Orthorhombic LaTaSe4 from first principles

The starting structure is that of LaTaO4 (Cmc2_1), with O replaced by Se.

How was it computed?
Structure relaxed by r2SCAN in the program VASP. Relaxed separately: PBE (VASP) and the machine-learned potential PET-OMat-S.

Computing times, on virtual CPUs of a shared server
Method | k-points | One run
r2SCAN (VASP) | 5×5×4 | 6.6 min on 12 CPUs
PBE (VASP) | 5×5×4 | 4.7 min on 4 CPUs
PET-OMat-S | n/a | under 1 s on 1 CPU
One run is the wall time to compute the 12-atom cell from scratch, at fixed geometry with those k-points, plus any analysis of its bands, orbitals and charges, which differs between methods.

A machine-learned potential finds that this structure, once disturbed, distorts and gains at least 45 meV per atom.

What does the calculation predict?
Band gap (eV): r2SCAN gives 0.35, PBE gives 0.00
Formation energy (eV/atom): PBE gives −1.111, PET-OMat-S gives −1.109
Volume per atom (Å³): r2SCAN gives 26.68, PBE gives 26.78, PET-OMat-S gives 26.76
Harmonic-mean electron mass (m_e): r2SCAN gives 0.460

In r2SCAN the gap is direct; the valence edge is mainly Se p; the conduction edge is mainly Ta d.

What is known of its stability?
At 0 K, PET-OMat-S finds it unstable, with imaginary vibration at the zone centre (down to 76i cm⁻¹).

Where are the atoms?
data_LaTaSe4
_symmetry_space_group_name_H-M 'Cmc21'
_symmetry_Int_Tables_number 36
_cell_length_a 5.032
_cell_length_b 17.797
_cell_length_c 7.149
_cell_angle_alpha 90
_cell_angle_beta 90
_cell_angle_gamma 90
loop_
_atom_site_label
_atom_site_fract_x
_atom_site_fract_y
_atom_site_fract_z
Se1 0 0.0875 0.7495
Se2 0 0.5382 0.0906
Se3 0 0.2867 0.4345
Se4 0 0.6625 0.4304
La1 0 0.1577 0.1399
Ta1 0 0.4044 0.2218

Ta has 6 Se at 2.40 to 2.83 Å.